Computed properties of Sn2Te2Se (R-3m)

The starting structure is a calculated one from the Alexandria database (agm003407130).

How was it computed?
r2SCAN+rVV10: meta-GGA DFT (our DFT code), gave the structure
rVV10: plane-wave DFT (our DFT code), relaxed for itself

Computing times, on virtual CPUs of a shared AMD EPYC server
Method | k-points | One run
r2SCAN+rVV10 (our DFT code) | 10×10×10 | 1.8 min on 1 CPU
r2SCAN+rVV10 (VASP) | 10×10×10 | not given
rVV10 (our DFT code) | 10×10×10 | 65 s on 1 CPU
v2-sregTM (VASP) | 10×10×10 | not given
r2SCAN (VASP) | 10×10×10 | not given
HSE06 (our DFT code) | 10×10×10 | 83 s on 16 CPUs
One run is the wall time to compute the 5-atom cell from scratch, at fixed geometry with those k-points, plus any analysis of its bands, orbitals and charges, which differs between methods.

The density of states is a broadened average over interpolated bands, and can be 20% or more from the value at the Fermi level itself. The k-mesh alone can make changes of about 3% in the density of states, so its trend here is hardly resolved.

Where are the atoms?
The crystal is trigonal, R-3m (No. 166, hexagonal axes), with a = 4.169 Å, c = 29.699 Å. Its sites are Se 3a (0, 0, 0); Sn 6c (0, 0, 0.3923); Te 6c (0, 0, 0.2180).

What does the calculation predict?
Property | r2SCAN+rVV10 | rVV10
Formation energy (eV/atom) | −0.297 | −0.262
Volume per atom (Å³) | 29.81 | 31.18
Bulk modulus (GPa) | n/a | 38
Density of states at E_F (states/eV per atom) | 0.42 | 0.51
Shear modulus (GPa) | n/a | 8
Highest phonon at Γ (cm⁻¹) | n/a | 153

It has no band gap in r2SCAN+rVV10, and the states at the Fermi level are mainly Te p, Sn s and Se p. It has none in HSE06 either.

What is known of its stability?
At 0 K, rVV10 finds no imaginary vibration at the zone centre.